Crystal record: LaNi3Si2 (P63/mmc)

The starting structure is a calculated one from the Alexandria database (agm002318281).

Method
VASP relaxed the cell in r2SCAN, with PBE PAW potentials (Si, Ni, La), a 450 eV cutoff, Gaussian smearing of 0.1 eV. That geometry also served for the hybrid HSE06 (VASP). A copy was also relaxed with PBEsol (VASP) and the machine-learned potential SevenNet-l3i5.

Computing times, on virtual CPUs of a shared Intel Xeon server
Method | k-points | One run
r2SCAN (VASP) | 10×10×3 | 3.6 min on 6 CPUs
PBEsol (VASP) | 10×10×3 | 4.6 min on 1 CPU
r2SCAN-L (VASP) | 10×10×3 | 27 min on 2 CPUs
OFR2 (VASP) | 10×10×3 | 9.2 min on 2 CPUs
HSE06 (VASP) | 10×10×4 | 80 min on 16 CPUs
SevenNet-l3i5 | n/a | under 1 s on 1 CPU
One run is the wall time to compute the 12-atom cell from scratch, at fixed geometry with those k-points, plus any analysis of its bands, orbitals and charges, which differs between methods. HSE06 (VASP) takes its exact exchange from every second k-point along each axis.

The properties listed below are for a state with no moment on Ni. HSE06 tends to make a metal's bands too wide and its moments too large, so a GGA is often nearer to measurement. The density of states is a broadened average over interpolated bands, and can be 20% or more from the value at the Fermi level itself.

Structure
The crystal is hexagonal (P63/mmc). Its primitive cell in extended XYZ format, in Å:
12
Lattice="3.9471 0 0 -1.9736 3.4183 0 0 0 13.6841" pbc="T T T"
Si 0 2.279 8.111
Si 1.974 1.139 5.573
Si 1.974 1.139 1.269
Si 0 2.279 12.415
Ni 0 0 0
Ni 0 0 6.842
Ni 0 2.279 1.038
Ni 1.974 1.139 12.646
Ni 1.974 1.139 7.88
Ni 0 2.279 5.804
La 0 0 3.421
La 0 0 10.263

Stability
At 0 K, SevenNet-l3i5 finds almost no stiffness against one strain.

Properties
Property | r2SCAN | HSE06 | PBEsol | SevenNet-l3i5
Formation energy (eV/atom) | −0.695 | n/a | −0.732 | −0.677
Volume per atom (Å³) | 15.39 | n/a | 15.08 | 15.43
Density of states within 0.4 eV of E_F (states/eV per atom) | 0.60 | 0.44 | 0.64 | n/a

It has no band gap in r2SCAN. It has none in HSE06 either.